Relaxed structures: Mg3Al2N4

In Mg3Al2N4, every Al atom was replaced by Sc, Ga or In. Each began in the structure of Mg3Al2N4, and the atoms and the lattice relaxed within its symmetry.

Mg3Sc2N4 (C2/c), relaxed in PBE (VASP):
{"group": "C2/c", "cell": {"a": 9.94, "b": 7.224, "c": 6.406, "beta": 90.89}, "sites": [["Mg", "4e", 0, 0.3243, 0.75], ["Mg", "8f", 0.1584, 0.1002, 0.5471], ["N", "8f", 0.1114, 0.3802, 0.447], ["N", "8f", 0.1451, 0.1432, 0.8798], ["Sc", "8f", 0.1384, 0.3545, 0.1142]]}

Mg3Ga2N4 (C2/c), relaxed in PBE (VASP):
{"group": "C2/c", "cell": {"a": 10.373, "b": 7.209, "c": 5.64, "beta": 91.11}, "sites": [["Ga", "8f", 0.1874, 0.3744, 0.1111], ["Mg", "4e", 0, 0.4053, 0.75], ["Mg", "8f", 0.1123, 0.1216, 0.5414], ["N", "8f", 0.1181, 0.1568, 0.9229], ["N", "8f", 0.1331, 0.4013, 0.4363]]}

Mg3In2N4 (C2/c), relaxed in PBE (VASP):
{"group": "C2/c", "cell": {"a": 11.541, "b": 7.253, "c": 5.963, "beta": 93.41}, "sites": [["In", "8f", 0.1889, 0.3727, 0.1344], ["Mg", "4e", 0, 0.4204, 0.75], ["Mg", "8f", 0.0925, 0.1214, 0.5545], ["N", "8f", 0.1112, 0.3926, 0.4514], ["N", "8f", 0.1158, 0.1402, 0.91]]}

Mg3Sc2N4 (C2/c), held on the lattice of Mg3Al2N4, relaxed in PBE (VASP):
{"group": "C2/c", "cell": {"a": 9.996, "b": 7.261, "c": 5.482, "beta": 90.32}, "sites": [["Mg", "4e", 0, 0.3829, 0.75], ["Mg", "8f", 0.1029, 0.1153, 0.5348], ["N", "8f", 0.113, 0.1467, 0.9171], ["N", "8f", 0.1266, 0.3931, 0.4656], ["Sc", "8f", 0.18, 0.3696, 0.1246]]}
